Relaxed structures: Sr3V2O8

In Sr3V2O8, one V atom in 4 was replaced by Na or Cu. All runs used one cell of 26 atoms, in which the atoms and the lattice relaxed.

Na substituting for V in Sr3V2O8 (R-3m), 1 in 4, spin-polarized, relaxed in r2SCAN (doubtful: the cell's symmetry or starting geometry may have kept it from a lower structure):
26
Lattice="-2.8059 4.86 0 5.6118 0 0 0 -3.24 -13.7893" pbc="T T T"
Sr 2.806 1.62 -13.777
O 2.806 -1.62 -13.567
V 0 0 -12.262
O 0 -1.618 -11.709
O -1.401 0.809 -11.709
O 1.401 0.809 -11.709
Sr 2.806 -1.62 -11.099
Sr 2.806 1.62 -9.737
O 1.386 -0.8 -9.038
O 4.226 -0.8 -9.038
O 0 1.601 -9.038
V 0 0 -8.426
O 2.806 1.62 -7.409
Sr 2.806 -1.62 -7.008
O 0 0 -6.711
Na 2.806 1.62 -5.314
O 2.806 -0.4 -4.687
O -1.057 2.63 -4.687
O 1.057 2.63 -4.687
Sr 0 0 -4.176
Sr 0 3.24 -2.525
O 1.413 0.816 -2.069
O 4.199 0.816 -2.069
O 2.806 3.228 -2.069
V 2.806 1.62 -1.478
O 0 3.24 -0.155

Na substituting for V in Sr3V2O8 (R-3m), 1 in 4, spin-polarized, relaxed in PBEsol (doubtful: the cell's symmetry or starting geometry may have kept it from a lower structure):
26
Lattice="-2.7903 4.8329 0 5.5805 0 0 0 -3.2219 -13.702" pbc="T T T"
Sr 2.79 1.611 -13.686
O 2.79 -1.611 -13.472
V 0 0 -12.182
O 0 -1.619 -11.63
O -1.402 0.81 -11.63
O 1.402 0.81 -11.63
Sr 2.79 -1.611 -11.027
Sr 2.79 1.611 -9.672
O 1.386 -0.8 -8.985
O 4.195 -0.8 -8.985
O 0 1.6 -8.985
V 0 0 -8.37
O 2.79 1.611 -7.375
Sr 2.79 -1.611 -6.967
O 0 0 -6.655
Na 2.79 1.611 -5.29
O 2.79 -0.405 -4.655
O -1.044 2.619 -4.655
O 1.044 2.619 -4.655
Sr 0 0 -4.142
Sr 0 3.222 -2.511
O 1.397 0.807 -2.062
O 4.184 0.807 -2.062
O 2.79 3.22 -2.062
V 2.79 1.611 -1.47
O 0 3.222 -0.162

Na substituting for V in Sr3V2O8 (R-3m), 1 in 4, spin-polarized, relaxed in r2SCAN+rVV10 (doubtful: the cell's symmetry or starting geometry may have kept it from a lower structure):
26
Lattice="-2.785 4.8238 0 5.57 0 0 0 -3.2159 -13.7787" pbc="T T T"
Sr 2.785 1.608 -13.765
O 2.785 -1.608 -13.553
V 0 0 -12.254
O 0 -1.613 -11.696
O -1.397 0.807 -11.696
O 1.397 0.807 -11.696
Sr 2.785 -1.608 -11.094
Sr 2.785 1.608 -9.726
O 1.382 -0.798 -9.037
O 4.188 -0.798 -9.037
O 0 1.596 -9.037
V 0 0 -8.421
O 2.785 1.608 -7.404
Sr 2.785 -1.608 -6.999
O 0 0 -6.704
Na 2.785 1.608 -5.319
O 2.785 -0.393 -4.679
O -1.052 2.608 -4.679
O 1.052 2.608 -4.679
Sr 0 0 -4.174
Sr 0 3.216 -2.52
O 1.396 0.806 -2.071
O 4.174 0.806 -2.071
O 2.785 3.212 -2.071
V 2.785 1.608 -1.476
O 0 3.216 -0.158

Cu substituting for V in Sr3V2O8 (R-3m), 1 in 4, spin-polarized, relaxed in r2SCAN (doubtful: the cell's symmetry or starting geometry may have kept it from a lower structure):
26
Lattice="-2.7797 4.8145 0 5.5593 0 0 0 -3.2097 -13.5621" pbc="T T T"
O 2.78 -1.605 -13.334
V 0 0 -12.075
O 0 -1.606 -11.492
O -1.391 0.803 -11.492
O 1.391 0.803 -11.492
Sr 2.78 -1.605 -10.911
Sr 2.78 1.605 -9.466
O 1.39 -0.803 -8.862
O 4.169 -0.803 -8.862
O 0 1.605 -8.862
V 0 0 -8.271
O 2.78 1.605 -7.055
Sr 2.78 -1.605 -6.81
O 0 0 -6.579
Cu 2.78 1.605 -5.306
O 2.78 -0.056 -4.688
O -1.341 2.435 -4.688
O 1.341 2.435 -4.688
Sr 0 0 -4.144
Sr 0 3.21 -2.609
O 1.389 0.802 -2.053
O 4.171 0.802 -2.053
O 2.78 3.211 -2.053
V 2.78 1.605 -1.471
O 0 3.21 -0.207
Sr 0 0 -0.002

Cu substituting for V in Sr3V2O8 (R-3m), 1 in 4, spin-polarized, relaxed in PBEsol (doubtful: the cell's symmetry or starting geometry may have kept it from a lower structure):
26
Lattice="-2.7602 4.7807 0 5.5203 0 0 0 -3.1872 -13.4947" pbc="T T T"
O 2.76 -1.594 -13.26
V 0 0 -12.014
O 0 -1.606 -11.43
O -1.391 0.803 -11.43
O 1.391 0.803 -11.43
Sr 2.76 -1.594 -10.857
Sr 2.76 1.594 -9.417
O 1.39 -0.802 -8.824
O 4.131 -0.802 -8.824
O 0 1.605 -8.824
V 0 0 -8.232
O 2.76 1.594 -7.036
Sr 2.76 -1.594 -6.777
O 0 0 -6.539
Cu 2.76 1.594 -5.279
O 2.76 -0.075 -4.657
O -1.315 2.428 -4.657
O 1.315 2.428 -4.657
Sr 0 0 -4.125
Sr 0 3.187 -2.593
O 1.37 0.791 -2.048
O 4.151 0.791 -2.048
O 2.76 3.199 -2.048
V 2.76 1.594 -1.464
O 0 3.187 -0.212
Sr 0 0 -0.001

Cu substituting for V in Sr3V2O8 (R-3m), 1 in 4, spin-polarized, relaxed in r2SCAN+rVV10 (doubtful: the cell's symmetry or starting geometry may have kept it from a lower structure):
26
Lattice="-2.7607 4.7817 0 5.5214 0 0 0 -3.1878 -13.5452" pbc="T T T"
O 2.761 -1.594 -13.314
V 0 0 -12.061
O 0 -1.602 -11.474
O -1.387 0.801 -11.474
O 1.387 0.801 -11.474
Sr 2.761 -1.594 -10.899
Sr 2.761 1.594 -9.452
O 1.386 -0.8 -8.855
O 4.135 -0.8 -8.855
O 0 1.601 -8.855
V 0 0 -8.261
O 2.761 1.594 -7.051
Sr 2.761 -1.594 -6.799
O 0 0 -6.567
Cu 2.761 1.594 -5.303
O 2.761 -0.061 -4.677
O -1.327 2.421 -4.677
O 1.327 2.421 -4.677
Sr 0 0 -4.14
Sr 0 3.188 -2.604
O 1.373 0.793 -2.055
O 4.148 0.793 -2.055
O 2.761 3.196 -2.055
V 2.761 1.594 -1.469
O 0 3.188 -0.21
Sr 0 0 -0.001
